Computed properties of AsTeS2 (P1)

The starting structure is a calculated one from the Alexandria database (agm003627308).

Method
The geometry is from rVV10 (our DFT code, 420 eV cutoff). Single-point runs followed with evGW@r2SCAN (VASP).

Computing times, on virtual CPUs of a shared AMD EPYC server
Method | k-points | One run
rVV10 (our DFT code) | 9×6×4 | 2.6 min on 1 CPU
r2SCAN+D3(BJ) (our DFT code) | 9×6×4 | 2.3 min on 1 CPU
rMGGAC (VASP) | 9×6×4 | not given
HISS (our DFT code) | 5×4×3 | 94 s on 2 CPUs
HSE06+D3(BJ) (our DFT code) | 4×3×2 | 90 s on 1 CPU
HSE06+D3(BJ) (VASP) | 4×3×2 | not given
evGW@r2SCAN (VASP) | 3×2×3 | not given
One run is the wall time to compute the 8-atom cell from scratch, at fixed geometry with those k-points, plus any analysis of its bands, orbitals and charges, which differs between methods. Semilocal runs correct the energies, forces and stresses of HSE06+D3(BJ) (our DFT code) and HSE06+D3(BJ) (VASP) for a coarse k-mesh, and a single run's time leaves them out.

The evGW@r2SCAN gap is rough, as its basis and k-mesh aren't fully converged. evGW@r2SCAN tends to overestimate gaps. Spin-orbit coupling is left out of the properties listed below, though the crystal holds Te. The formation energy's elemental references include the S8 molecule. The geometry comes from the rVV10 functional, which tends to make lattice constants too large, by up to about 3%.

Structure
data_AsTeS2
_symmetry_space_group_name_H-M 'P1'
_symmetry_Int_Tables_number 1
_cell_length_a 4.529
_cell_length_b 5.993
_cell_length_c 8.702
_cell_angle_alpha 93.25
_cell_angle_beta 102.11
_cell_angle_gamma 97.6
loop_
_atom_site_label
_atom_site_fract_x
_atom_site_fract_y
_atom_site_fract_z
S1 0.7088 0.4696 0.7003
S2 0.8629 0.3303 0.078
S3 0.2031 0.0319 0.8031
S4 0.2984 0.8988 0.1815
As1 0.8937 0.9621 0.9857
As2 0.4346 0.4037 0.8957
Te1 0.1355 0.9668 0.4303
Te2 0.3203 0.4443 0.4548

Stability
At 0 K, rVV10 finds no imaginary vibration at the zone centre.

Properties
Band gap (eV): rVV10 gives 0.52, evGW@r2SCAN gives 1.44
Formation energy (eV/atom): rVV10 gives −0.104
Volume per atom (Å³): rVV10 gives 28.50

In rVV10 the gap is nearly direct; the valence edge is mainly Te p. The machine-learned potential PET-OMat-S+D3(BJ) disagrees on the volume per atom, giving 25.53 Å³. The hybrid HSE06+D3(BJ) in the program VASP disagrees on the volume per atom, giving 25.80 Å³. Local-orbital LDA in the program CP2K has no result, as its relaxation didn't settle in 14 steps.